Relaxed structures: Hf2ZrO6

In Hf2ZrO6, every O atom was replaced by S or Se. Each began in the structure of Hf2ZrO6, and the atoms and the lattice relaxed within its symmetry.

Hf2ZrO6 (P-3m1), unstable to distortion according to a learned potential, relaxed in PBE (GPAW):
{"group": "P-3m1", "cell": {"a": 3.604, "c": 8.83}, "sites": [["Hf", "2d", "1/3", "2/3", 0.3336], ["O", "2c", 0, 0, 0.2506], ["O", "2d", "1/3", "2/3", 0.0839], ["O", "2d", "1/3", "2/3", 0.5832], ["Zr", "1a", 0, 0, 0]]}

Hf2ZrSe6 (P-3m1), unstable to distortion according to a learned potential, relaxed in PBE (GPAW):
{"group": "P-3m1", "cell": {"a": 4.479, "c": 12.215}, "sites": [["Hf", "2d", "1/3", "2/3", 0.3338], ["Se", "2c", 0, 0, 0.2448], ["Se", "2d", "1/3", "2/3", 0.0917], ["Se", "2d", "1/3", "2/3", 0.5768], ["Zr", "1a", 0, 0, 0]]}
